Tetragonal Sc5AuAg4 from first principles

This crystal was derived from Sc5NiAg4 (P4/mmm) by replacing Ni by Au.

We optimised the atoms and lattice with plane-wave r2SCAN in our DFT code, keeping the symmetry. For comparison we relaxed it with the hybrid HSE06 (our DFT code), PBEsol (our DFT code) and the machine-learned potential PET-OMat-S.

Computing times, on virtual CPUs of a shared AMD EPYC server
Method | k-points | One run
r2SCAN (our DFT code) | 10×10×2 | 72 s on 1 CPU
r2SCAN (VASP) | 10×10×2 | not given
PBEsol (our DFT code) | 10×10×2 | 43 s on 1 CPU
SCAN (VASP) | 10×10×2 | not given
MS1 (VASP) | 10×10×2 | not given
HSE06 (our DFT code) | 10×10×2 | 1.8 min on 8 CPUs
PET-OMat-S | n/a | under 1 s on 1 CPU
One run is the wall time to compute the 10-atom cell from scratch, at fixed geometry with those k-points, plus any analysis of its bands, orbitals and charges, which differs between methods.

HSE06 tends to make a metal's bands too wide and its moments too large, so a GGA is often nearer to measurement. The density of states is a broadened average over interpolated bands, and can be 20% or more from the value at the Fermi level itself.

data_Sc5AuAg4
_symmetry_space_group_name_H-M 'P4/mmm'
_symmetry_Int_Tables_number 123
_cell_length_a 3.412
_cell_length_b 3.412
_cell_length_c 17.028
_cell_angle_alpha 90
_cell_angle_beta 90
_cell_angle_gamma 90
loop_
_atom_site_label
_atom_site_fract_x
_atom_site_fract_y
_atom_site_fract_z
Sc1 0 0 0
Sc2 0 0 0.2013
Sc3 0 0 0.4028
Au1 0.5 0.5 0.5
Ag1 0.5 0.5 0.1004
Ag2 0.5 0.5 0.3009

Formation energy (eV/atom): r2SCAN gives −0.403, HSE06 gives −0.402, PBEsol gives −0.409, PET-OMat-S gives −0.395
Volume per atom (Å³): r2SCAN gives 19.83, HSE06 gives 20.09, PBEsol gives 19.28, PET-OMat-S gives 20.18
Bulk modulus (GPa): r2SCAN gives 93, HSE06 gives 88, PBEsol gives 96, PET-OMat-S gives 81
Density of states at E_F (states/eV per atom): r2SCAN gives 0.74, HSE06 gives 0.59, PBEsol gives 0.87
Shear modulus (GPa): r2SCAN gives 34, HSE06 gives 39, PBEsol gives 31, PET-OMat-S gives 23
Debye temperature from elasticity (K): r2SCAN gives 268, HSE06 gives 289, PBEsol gives 257, PET-OMat-S gives 225

It has no band gap in r2SCAN. It has none in HSE06 either.

At 0 K, PBEsol finds no imaginary vibration at the zone centre.